Relaxed structures: ZrTi3O8

In ZrTi3O8, one Ti atom in 9 (site 2 of 2) was replaced by V or Nb. All runs used one cell of 36 atoms, in which the atoms and the lattice relaxed.

V substituting for Ti (site 2 of 2) in ZrTi3O8 (C222), 1 in 9, spin-polarized, relaxed in PBE (Quantum ESPRESSO):
36
Lattice="-5.4848 -0.0041 5.4923 2.6694 -5.0278 5.4232 2.6805 5.0376 5.4267" pbc="T T T"
O 1.333 -0.569 4.026
O -1.419 0.53 4.017
Ti 1.288 -2.55 4.083
O 2.675 -2.924 5.444
O -0.05 -2.179 5.438
Zr -0.044 0.001 5.442
O -0.039 2.133 5.441
O 2.697 2.914 5.465
Zr -5.425 0.007 5.552
Ti -1.405 -2.539 6.763
O -1.498 -0.572 6.784
Ti 1.351 2.53 6.769
O 1.327 0.525 6.864
O 1.281 4.539 6.85
O -4.027 0.523 7.009
O -0.074 -2.947 8.129
O 2.642 -2.06 8.149
O -2.772 -2.08 8.203
V -2.752 -0.224 8.229
Ti 2.659 -0.014 8.155
O 2.672 2.082 8.156
O -2.769 2.419 8.19
O -0.038 2.971 8.17
Ti -0.042 5.031 8.154
O -1.561 0.477 9.365
O 3.996 0.473 9.444
Ti -1.426 2.617 9.419
Ti 1.225 -2.495 9.506
O 1.297 -0.494 9.451
O -1.327 4.554 9.549
O -0.104 -2.132 10.844
Zr -0.122 -0.013 10.871
O -0.102 2.087 10.863
O -1.569 -0.485 12.251
O 1.264 0.472 12.299
Ti -1.474 -2.482 12.37

Nb substituting for Ti (site 2 of 2) in ZrTi3O8 (C222), 1 in 9, spin-polarized, relaxed in PBE (Quantum ESPRESSO):
36
Lattice="-5.4851 0 5.4915 2.7422 -4.9992 5.4912 2.7422 4.9992 5.4912" pbc="T T T"
Ti -2.717 -0.013 2.758
Ti 1.331 -2.553 4.089
O 1.402 -0.5 4.07
O -1.405 0.489 4.067
O 2.738 -2.876 5.492
O 0 -2.132 5.491
Zr 0 0.008 5.491
O 0 2.119 5.491
Ti -1.331 -2.553 6.894
O -1.402 -0.5 6.913
O -4.085 0.497 6.906
O 1.405 0.489 6.915
Ti 1.365 2.504 6.894
O 1.332 4.51 6.917
O 0.008 -2.921 8.241
O -2.743 -2.073 8.237
O 2.736 -2.065 8.231
Nb -2.743 0.012 8.237
Ti 2.716 -0.013 8.224
O -2.743 2.067 8.237
O 2.734 2.078 8.233
O 0.005 2.934 8.243
O 4.066 0.487 9.548
Ti 1.376 -2.495 9.58
O 1.409 -0.49 9.557
O -1.401 0.497 9.568
Ti -1.339 2.549 9.622
O -1.323 4.514 9.571
O -0.005 -2.119 10.982
Zr 0.023 -0.004 10.996
Zr 5.461 -0.004 10.969
O 0.003 2.124 10.981
O -2.739 2.881 10.983
Ti -1.405 -2.45 12.343
O -1.421 -0.485 12.395
O 1.418 0.487 12.417
